Relaxed structures: W2MoSi6

Films of W2MoSi6 with (001) faces were cut to different thicknesses. Each has the bulk's composition, and bare surfaces. Indices refer to the conventional cell of the ordered crystal (C222). On the hexagonal axes of the simpler crystal in which Mo and W aren't told apart, (001) is of the type {0001}. The in-plane lattice was held at the bulk's, and all atoms relaxed.

The (001) surface of W2MoSi6 (C222), 6.6 Å film, relaxed in PBE (VASP):
9
Lattice="4.6131 0 0 -2.3065 3.999 0 0 0 17.4205" pbc="T T F"
Si 1.194 0.67 6.438
Si 1.112 3.329 6.438
W -1.153 2 6.678
Mo 2.307 0 8.71
Si 0 1.251 8.71
Si 2.307 2.749 8.71
W 1.153 2 10.743
Si 3.419 0.67 10.983
Si -1.112 3.329 10.983

The (001) surface of W2MoSi6 (C222), 13.3 Å film, relaxed in PBE (VASP):
18
Lattice="4.6131 0 0 -2.3065 3.999 0 0 0 24.0568" pbc="T T F"
Si 1.213 0.646 6.441
Si 1.094 3.353 6.441
W -1.153 2 6.695
Si 0.03 1.273 8.705
Si 2.277 2.726 8.705
Mo 2.307 0 8.772
Si 3.489 0.657 10.918
W 1.153 2 10.938
Si -1.183 3.342 10.918
Si 1.124 0.657 13.138
W -1.153 2 13.118
Si 1.183 3.342 13.138
Mo 2.307 0 15.285
Si -0.03 1.273 15.352
Si 2.336 2.726 15.352
W 1.153 2 17.361
Si 3.4 0.646 17.616
Si -1.094 3.353 17.616

The (001) surface of W2MoSi6 (C222), 19.9 Å film, relaxed in PBE (VASP):
27
Lattice="4.6131 0 0 -2.3065 3.999 0 0 0 30.693" pbc="T T F"
Si 1.213 0.647 6.44
Si 1.093 3.352 6.44
W -1.153 2 6.71
Si 0.041 1.269 8.708
Si 2.265 2.73 8.708
Mo 2.307 0 8.78
Si 3.488 0.665 10.922
Si -1.181 3.334 10.922
W 1.153 2 10.954
Si 1.133 0.649 13.142
Si 1.174 3.35 13.142
W -1.153 2 13.153
Mo 2.307 0 15.346
Si 0 1.298 15.346
Si 2.307 2.701 15.346
W 1.153 2 17.54
Si 3.48 0.649 17.551
Si -1.174 3.35 17.551
W -1.153 2 19.739
Si 1.125 0.665 19.771
Si 1.181 3.334 19.771
Mo 2.307 0 21.913
Si -0.041 1.269 21.985
Si 2.348 2.73 21.985
W 1.153 2 23.983
Si 3.4 0.647 24.253
Si -1.093 3.352 24.253
